Relaxed structures: Cu5Ge

Films of Cu5Ge with (100) faces were cut to different thicknesses. Each has the bulk's composition, and bare surfaces. The in-plane lattice was held at the bulk's, and all atoms relaxed.

The (100) surface of Cu5Ge (Cmmm), 3.6 Å film, relaxed in r2SCAN:
12
Lattice="10.7897 0 0 0 3.6613 0 0 0 14.8198" pbc="T T F"
Cu 1.814 0 6.54
Cu 8.976 0 6.54
Ge 0 1.831 6.48
Cu 5.395 0 6.573
Cu 3.611 1.831 6.611
Cu 7.178 1.831 6.611
Cu 0 0 8.247
Cu 1.783 1.831 8.209
Cu 9.006 1.831 8.209
Cu 3.581 0 8.28
Cu 7.209 0 8.28
Ge 5.395 1.831 8.339

The (100) surface of Cu5Ge (Cmmm), 3.6 Å film, relaxed in PBEsol:
12
Lattice="10.7608 0 0 0 3.6438 0 0 0 14.8198" pbc="T T F"
Ge 0 1.822 6.444
Cu 1.823 0 6.528
Cu 8.938 0 6.528
Cu 5.38 0 6.595
Cu 3.611 1.822 6.62
Cu 7.15 1.822 6.62
Cu 0 0 8.225
Cu 1.769 1.822 8.199
Cu 8.992 1.822 8.199
Cu 3.558 0 8.292
Cu 7.203 0 8.292
Ge 5.38 1.822 8.376

The (100) surface of Cu5Ge (Cmmm), 5.5 Å film, relaxed in r2SCAN:
18
Lattice="10.7897 0 0 0 3.6613 0 0 0 16.6396" pbc="T T F"
Ge 0 1.831 6.356
Cu 1.771 0 6.517
Cu 9.019 0 6.517
Cu 5.395 0 6.632
Cu 3.552 1.831 6.628
Cu 7.238 1.831 6.628
Cu 0 0 8.32
Cu 3.47 0 8.32
Cu 7.32 0 8.32
Cu 1.69 1.831 8.32
Ge 5.395 1.831 8.32
Cu 9.1 1.831 8.32
Cu 5.395 0 10.008
Cu 3.552 1.831 10.012
Cu 7.238 1.831 10.012
Cu 1.771 0 10.123
Cu 9.019 0 10.123
Ge 0 1.831 10.284

The (100) surface of Cu5Ge (Cmmm), 5.5 Å film, relaxed in PBEsol:
18
Lattice="10.7608 0 0 0 3.6438 0 0 0 16.6396" pbc="T T F"
Ge 0 1.822 6.366
Cu 1.775 0 6.526
Cu 8.986 0 6.526
Cu 5.38 0 6.628
Cu 3.548 1.822 6.624
Cu 7.213 1.822 6.624
Cu 0 0 8.32
Cu 3.467 0 8.32
Cu 7.294 0 8.32
Cu 1.696 1.822 8.32
Ge 5.38 1.822 8.32
Cu 9.065 1.822 8.32
Cu 5.38 0 10.012
Cu 3.548 1.822 10.016
Cu 7.213 1.822 10.016
Cu 1.775 0 10.114
Cu 8.986 0 10.114
Ge 0 1.822 10.274

The (100) surface of Cu5Ge (Cmmm), 7.3 Å film, relaxed in r2SCAN:
24
Lattice="10.7897 0 0 0 3.6613 0 0 0 18.4595" pbc="T T F"
Ge 0 1.831 6.407
Cu 5.395 0 6.547
Cu 1.651 0 6.593
Cu 9.139 0 6.593
Cu 3.454 1.831 6.57
Cu 7.336 1.831 6.57
Ge 5.395 1.831 8.157
Cu 3.483 0 8.252
Cu 7.307 0 8.252
Cu 1.722 1.831 8.394
Cu 9.068 1.831 8.394
Cu 0 0 8.518
Cu 5.395 0 9.942
Cu 3.673 1.831 10.065
Cu 7.116 1.831 10.065
Cu 1.912 0 10.208
Cu 8.878 0 10.208
Ge 0 1.831 10.302
Cu 0 0 11.912
Cu 3.744 0 11.866
Cu 7.045 0 11.866
Cu 1.941 1.831 11.89
Cu 8.849 1.831 11.89
Ge 5.395 1.831 12.052

The (100) surface of Cu5Ge (Cmmm), 7.3 Å film, relaxed in PBEsol:
24
Lattice="10.7608 0 0 0 3.6438 0 0 0 18.4595" pbc="T T F"
Ge 0 1.822 6.419
Cu 1.666 0 6.601
Cu 5.38 0 6.554
Cu 9.095 0 6.601
Cu 3.462 1.822 6.575
Cu 7.299 1.822 6.575
Ge 5.38 1.822 8.18
Cu 3.482 0 8.264
Cu 7.279 0 8.264
Cu 1.725 1.822 8.391
Cu 9.036 1.822 8.391
Cu 0 0 8.503
Cu 5.38 0 9.957
Cu 3.655 1.822 10.069
Cu 7.106 1.822 10.069
Cu 1.899 0 10.196
Cu 8.862 0 10.196
Ge 0 1.822 10.28
Cu 0 0 11.905
Cu 3.714 0 11.859
Cu 7.047 0 11.859
Cu 1.918 1.822 11.884
Cu 8.842 1.822 11.884
Ge 5.38 1.822 12.04
